Relaxed structures: SnGeSe2

One point defect at a time was put into SnGeSe2: Ge-on-Se antisite (next to 2 Ge and 1 Sn); O interstitial. The perfect cell has 32 atoms. Its lattice was held, and the atoms relaxed.

SnGeSe2 (P21/c), relaxed in rVV10:
{"group": "P2_1/c", "cell": {"a": 8.196, "b": 4.547, "c": 11.614, "beta": 91.68}, "sites": [["Ge", "4e", 0.3718, 0.1365, 0.1336], ["Se", "4e", 0.1305, 0.5185, 0.1454], ["Se", "4e", 0.3891, 0.0308, 0.3555], ["Sn", "4e", 0.1333, 0.6202, 0.3856]]}

A neutral Ge-on-Se antisite (next to 2 Ge and 1 Sn) in SnGeSe2 (P21/c), 32-atom cell, relaxed in r2SCAN+rVV10:
32
Lattice="0 -9.1597 0 7.9161 -4.5798 -0.0739 -0.1057 4.5798 11.2869" pbc="T T T"
Sn 6.849 -5.234 1.008
Sn 6.784 -9.57 1.282
Ge 2.914 -5.301 1.268
Ge 3.05 -9.644 1.571
Se 0.938 -6.847 1.597
Se 4.835 -2.278 1.619
Se 1.122 -2.214 1.604
Ge 4.817 -6.921 1.803
Se 3.048 -4.671 3.814
Se 6.804 -4.605 3.795
Se 3.005 -9.25 4.048
Se 6.89 -9.2 3.976
Ge 4.916 -2.951 4.106
Ge 4.934 -7.63 4.22
Sn 0.937 -7.393 4.331
Sn 1.074 -2.814 4.332
Sn 6.802 -6.353 6.816
Sn 6.816 -1.753 6.871
Ge 2.871 -6.264 7.087
Ge 2.898 -1.655 7.123
Se 4.77 -4.519 7.218
Se 0.971 -4.559 7.313
Se 0.974 0.011 7.298
Se 4.797 0.074 7.314
Se 2.966 -6.786 9.595
Se 6.776 -6.819 9.552
Se 6.776 -2.321 9.569
Se 2.997 -2.22 9.62
Ge 4.858 -4.005 9.709
Ge 4.87 0.658 9.815
Sn 0.919 -4.024 10.073
Sn 0.99 0.503 10.063

A neutral Ge-on-Se antisite (next to 2 Ge and 1 Sn) in SnGeSe2 (P21/c), 32-atom cell, relaxed in rVV10:
32
Lattice="0 -9.0941 0 8.1954 -4.5471 -0.1196 -0.1716 4.5471 11.613" pbc="T T T"
Sn 7.104 -5.172 1.014
Sn 7.008 -9.571 1.284
Ge 2.978 -5.228 1.314
Ge 3.119 -9.639 1.598
Se 0.973 -6.875 1.617
Se 4.981 -2.377 1.626
Se 1.122 -2.289 1.617
Ge 4.976 -6.823 1.845
Se 7.02 -4.677 3.892
Se 7.113 -9.221 4.048
Se 3.146 -4.719 3.952
Ge 5.084 -2.956 4.188
Se 3.098 -0.179 4.15
Ge 5.093 -7.614 4.325
Sn 0.958 -7.387 4.42
Sn 1.083 -2.831 4.423
Sn 6.998 -6.274 7.009
Sn 7.007 -1.718 7.059
Ge 2.916 -6.2 7.309
Se 4.882 -4.409 7.364
Ge 2.946 -1.635 7.361
Se 0.95 -4.438 7.476
Se 0.97 0.098 7.461
Se 4.909 0.149 7.473
Se 6.971 -6.671 9.825
Se 6.975 -2.234 9.829
Se 3.036 -6.644 9.895
Ge 5.004 -3.975 9.932
Se 3.066 -2.144 9.937
Ge 5.005 0.684 10.044
Sn 0.909 -3.974 10.307
Sn 0.981 0.531 10.299

A neutral O interstitial in SnGeSe2 (P21/c), 32-atom cell, relaxed in r2SCAN+rVV10:
33
Lattice="0 -9.1597 0 7.9161 -4.5798 -0.0739 -0.1057 4.5798 11.2869" pbc="T T T"
Sn 6.833 -9.725 0.984
Sn 6.861 -5.163 1.248
Ge 2.739 -9.682 1.395
Ge 2.939 -5.395 1.357
Se 4.676 -2.332 1.389
Se 4.899 -7.114 1.538
Se 0.923 -6.992 1.53
Se 1.002 -2.309 1.81
Ge 5.431 -2.463 3.641
Se 6.674 -9.546 3.844
Se 3.099 -5.156 3.844
Se 2.871 -9.027 3.872
Se 6.766 -4.413 3.919
Ge 4.874 -7.513 4.041
Sn 1.086 -7.032 4.315
Sn 2.08 -2.759 4.665
O 4.149 -2.404 4.783
Sn 6.837 -6.327 6.807
Sn 6.806 -1.853 6.887
Ge 2.899 -6.285 7.107
Se 0.966 -4.615 7.276
Se 4.783 -4.525 7.273
Ge 2.859 -1.621 7.285
Se 4.773 0.038 7.259
Se 0.954 0.047 7.39
Se 6.78 -6.918 9.517
Se 2.988 -6.801 9.599
Se 6.76 -2.281 9.602
Se 2.965 -2.283 9.716
Ge 4.87 0.563 9.736
Ge 4.872 -4.022 9.761
Sn 0.928 -4.134 9.996
Sn 0.961 0.583 10.105

A neutral O interstitial in SnGeSe2 (P21/c), 32-atom cell, relaxed in rVV10:
33
Lattice="0 -9.0941 0 8.1954 -4.5471 -0.1196 -0.1716 4.5471 11.613" pbc="T T T"
Sn 7.067 -9.647 1.038
Sn 7.106 -5.169 1.266
Ge 2.813 -9.66 1.441
Ge 2.993 -5.328 1.423
Se 4.832 -2.4 1.423
Se 5.013 -7.092 1.524
Se 0.919 -6.998 1.559
Se 1.008 -2.413 1.889
Ge 5.581 -2.511 3.742
Se 6.898 -9.505 3.935
Se 2.974 -8.998 3.964
Se 3.166 -5.175 3.973
Se 6.956 -4.507 4.028
Ge 5.039 -7.421 4.098
Sn 1.065 -7.046 4.417
Sn 2.147 -2.727 4.762
O 4.296 -2.421 4.932
Sn 7.033 -6.264 6.978
Sn 6.988 -1.804 7.069
Ge 2.952 -6.229 7.346
Se 0.949 -4.498 7.434
Se 4.903 -4.43 7.435
Se 4.904 0.134 7.396
Ge 2.951 -1.596 7.472
Se 0.956 0.113 7.532
Se 6.987 -6.781 9.765
Se 3.053 -6.702 9.916
Se 6.965 -2.203 9.859
Ge 5.029 0.573 9.946
Ge 5.008 -3.995 9.984
Se 3.046 -2.19 9.99
Sn 0.927 -4.065 10.218
Sn 0.946 0.561 10.316
